WMn2Si (Fm-3m)

The starting structure is a calculated one from the Open Quantum Materials Database.

How was it computed?
Our DFT code relaxed the cell in PBEsol, with our DFT code's soft PAW datasets, plane waves to 420 eV, Gaussian smearing of 0.1 eV. That geometry also served for the hybrid HSE06 (our DFT code). A copy was also relaxed with the machine-learned potential PET-OMat-S.

Computing times, on virtual CPUs of a shared Intel Xeon server
Method | k-points | One run
PBEsol (our DFT code) | 10×10×10 | 17 s on 1 CPU
r2SCAN+SOC (VASP) | 10×10×10 | not given
r2SCAN (VASP) | 10×10×10 | not given
HSE06 (our DFT code) | 10×10×10 | 36 s on 4 CPUs
HISS (our DFT code) | 10×10×10 | 39 s on 4 CPUs
PET-OMat-S | n/a | under 1 s on 1 CPU
PBEsol+DMFT (w2dynamics) | 10×10×10 | not given
One run is the wall time to compute the 4-atom cell from scratch, at fixed geometry with those k-points, plus any analysis of its bands, orbitals and charges, which differs between methods. DMFT's k-points and times are for primitive cells, which can have fewer atoms, and one run covers its bands and all the iterations of its loop.

The properties listed below are for a state with no moment on Mn. The formation energy's elemental references include antiferromagnetic fcc Mn. HSE06 tends to make a metal's bands too wide and its moments too large, so a GGA is often nearer to measurement. The density of states is a broadened average over interpolated bands, and can be 20% or more from the value at the Fermi level itself.

Where are the atoms?
data_WMn2Si
_symmetry_space_group_name_H-M 'Fm-3m'
_symmetry_Int_Tables_number 225
_cell_length_a 5.734
_cell_length_b 5.734
_cell_length_c 5.734
_cell_angle_alpha 90
_cell_angle_beta 90
_cell_angle_gamma 90
loop_
_atom_site_label
_atom_site_fract_x
_atom_site_fract_y
_atom_site_fract_z
Si1 0 0 0.5
Mn1 0.25 0.25 0.25
W1 0 0 0

What does the calculation predict?
Property | PBEsol | HSE06 | PET-OMat-S
Formation energy (eV/atom) | −0.362 | n/a | −0.319
Volume per atom (Å³) | 11.78 | n/a | 12.18
Bulk modulus (GPa) | 297 | n/a | 272
Density of states at E_F (states/eV per atom) | 0.40 | 0.10 | n/a
Shear modulus (GPa) | 142 | n/a | 122
Debye temperature from elasticity (K) | 517 | n/a | 483

It has no band gap in PBEsol, and the states at the Fermi level are mainly Mn d. It has none in HSE06 or HISS either. With 14×14×14 k-points in place of 10×10×10, PBEsol gives a density of states at E_F of 0.44 states/eV per atom. Dynamical mean-field theory (PBEsol+DMFT in w2dynamics; U = 6 eV and J = 0.76 eV on Mn d) describes the paramagnet at 600 K. Such results depend on U and J. The paramagnet is a Fermi liquid. It has a mass enhancement of 1.2 and no large unscreened d moment.

What is known of its stability?
At 0 K, PBEsol finds no imaginary vibration at the zone centre.